Relaxed structures: NaNbO3

The amount of Zn in NaNbO3 was varied, by putting it in place of one Na atom in cells of 40 and 20 atoms. In each cell the atoms and the lattice relaxed.

Zn substituting for Na in NaNbO3 (R3c), 12.5% Zn, relaxed in PBEsol (VASP):
{"group": "R3", "cell": {"a": 10.886, "c": 13.632}, "sites": [["Na", "3a", 0, 0, 0.2485], ["Na", "9b", 0.0031, 0.5047, 0.7499], ["Na", "9b", 0.1645, 0.8295, 0.582], ["Nb", "3a", 0, 0, 0.0065], ["Nb", "3a", 0, 0, 0.5023], ["Nb", "9b", 0.0006, 0.4998, 0.0033], ["Nb", "9b", 0.0046, 0.5037, 0.5044], ["O", "9b", 0.0001, 0.7793, 0.2588], ["O", "9b", 0.0003, 0.2901, 0.2569], ["O", "9b", 0.0022, 0.1872, 0.7564], ["O", "9b", 0.0461, 0.1698, 0.4224], ["O", "9b", 0.051, 0.882, 0.9324], ["O", "9b", 0.0512, 0.6707, 0.4274], ["O", "9b", 0.1629, 0.1176, 0.5902], ["O", "9b", 0.1697, 0.0505, 0.0961], ["Zn", "3a", 0, 0, 0.7272]]}

Zn substituting for Na in NaNbO3 (R3c), 25% Zn, spin-polarized, relaxed in PBEsol (VASP):
20
Lattice="5.408 0 0 2.704 -4.6835 0 -2.704 1.5612 -9.1451" pbc="T T T"
O -0.394 -1.577 -8.096
O 1.563 0.447 -8.096
O -1.169 1.13 -8.096
Na 2.704 -1.561 -7.99
Nb 0 0 -6.927
O 3.064 -3.122 -5.793
Na 5.408 -3.122 -5.793
O 1.172 -1.092 -5.793
O 3.876 -0.469 -5.793
Nb 2.704 -1.561 -4.659
Na 0 0 -3.598
O 1.535 -2.691 -3.49
O 4.267 -2.008 -3.49
O 2.31 0.016 -3.49
Nb 5.408 -3.122 -2.397
O 3.703 -3.292 -1.22
O 0.705 -1.561 -1.22
Zn 2.704 -1.561 -1.22
O 3.703 0.17 -1.22
Nb 0 0 -0.044
